Ba2Ga3Si (P-6m2)

The starting structure is a calculated one, made by putting other elements into a structure from the Materials Project or the Crystallography Open Database and relaxing it with the learned potential PET-OMat.

r2SCAN: meta-GGA DFT (our DFT code), gave the structure
HSE06: hybrid DFT (our DFT code), at the r2SCAN geometry
PBEsol: plane-wave DFT (our DFT code), relaxed for itself
SevenNet-l3i5: machine-learned potential, relaxed for itself

Computing times, on virtual CPUs of a shared AMD EPYC server
Method | k-points | One run
r2SCAN (our DFT code) | 10×10×4 | 74 s on 1 CPU
r2SCAN (GPAW) | 10×10×4 | not given
PBEsol (our DFT code) | 10×10×4 | 52 s on 1 CPU
r2SCAN+SOC (our DFT code) | 10×10×4 | 2.8 min on 1 CPU
HSE06 (our DFT code) | 10×10×4 | 1.7 min on 8 CPUs
SevenNet-l3i5 | n/a | under 1 s on 1 CPU
One run is the wall time to compute the 6-atom cell from scratch, at fixed geometry with those k-points, plus any analysis of its bands, orbitals and charges, which differs between methods.

HSE06 tends to make a metal's bands too wide and its moments too large, so a GGA is often nearer to measurement. The density of states is a broadened average over interpolated bands, and can be 20% or more from the value at the Fermi level itself.

Formation energy (eV/atom): r2SCAN gives −0.559, PBEsol gives −0.491, SevenNet-l3i5 gives −0.478
Volume per atom (Å³): r2SCAN gives 27.84, PBEsol gives 26.87, SevenNet-l3i5 gives 28.34
Bulk modulus (GPa): PBEsol gives 46, SevenNet-l3i5 gives 39
Density of states at E_F (states/eV per atom): r2SCAN gives 0.53, HSE06 gives 0.44, PBEsol gives 0.68
Shear modulus (GPa): PBEsol gives 33, SevenNet-l3i5 gives 17
Debye temperature from elasticity (K): PBEsol gives 275, SevenNet-l3i5 gives 203
Highest phonon at Γ (cm⁻¹): PBEsol gives 317, SevenNet-l3i5 gives 241

It has no band gap in r2SCAN. It has none in HSE06 either.

At 0 K, PBEsol finds it unstable, with imaginary vibration at the zone centre (down to 40i cm⁻¹).

The crystal is hexagonal (P-6m2). Its primitive cell in fractional coordinates:
a, b, c = 4.329, 4.329, 10.291 Å; α, β, γ = 90°, 90°, 120°
Si 0.6667 0.3333 0.5
Ga 0.3333 0.6667 0
Ga 0.3333 0.6667 0.5
Ga 0.6667 0.3333 0
Ba 0 0 0.2484
Ba 0 0 0.7516